Cubic CaMgRb2F6 from first principles

This crystal was built from MgAgF3 (Pm-3m) by replacing Ag by Rb, then replacing 50% of the Mg by Ca in an ordered pattern.

How was it computed?
Structure relaxed by PBE in the program Quantum ESPRESSO. Also run on that structure: the hybrid HSE06@PBE (GPAW). Relaxed separately: the machine-learned potential PET-MAD-S 1.6+D3(BJ) and LAK (VASP).

Computing times, on virtual CPUs of a shared server
Method | k-points | One run
PBE (Quantum ESPRESSO) | 6×6×6 | 2.4 min on 1 CPU
LAK (VASP) | 6×6×6 | not given
HSE06@PBE (GPAW) | 3×3×3 | not given
PET-MAD-S 1.6+D3(BJ) | n/a | under 1 s on 1 CPU
One run is the wall time to compute the 10-atom cell from scratch, at fixed geometry with those k-points, plus any analysis of its bands, orbitals and charges, which differs between methods.

What does the calculation predict?
Property | Method and value
Band gap (eV) | PBE gives 6.77, HSE06@PBE gives 8.92, LAK gives 7.87
Formation energy (eV/atom) | PBE gives −3.361, PET-MAD-S 1.6+D3(BJ) gives −3.708, LAK gives −3.752
Volume per atom (Å³) | PBE gives 16.01, PET-MAD-S 1.6+D3(BJ) gives 15.08, LAK gives 15.22
Mean static permittivity | PBE gives 8.2
Bulk modulus (GPa) | PBE gives 55, PET-MAD-S 1.6+D3(BJ) gives 66
Harmonic-mean electron mass (m_e) | PBE gives 0.489, LAK gives 0.479
Long-wavelength refractive index | PBE gives 1.47
Shear modulus (GPa) | PBE gives 32, PET-MAD-S 1.6+D3(BJ) gives 36

In PBE the gap is direct in this ordered cell; the valence edge is mainly F p.

What is known of its stability?
At 0 K, PBE finds no imaginary vibration at the zone centre.

Where are the atoms?
Cubic, Fm-3m (No. 225), with a = 8.619 Å
F 24e (0, 0, 0.263)
Ca 4a (0, 0, 0)
Mg 4b (0, 0, 1/2)
Rb 8c (1/4, 1/4, 1/4)

Ca has 6 F at 2.27 Å; Mg has 6 F at 2.04 Å.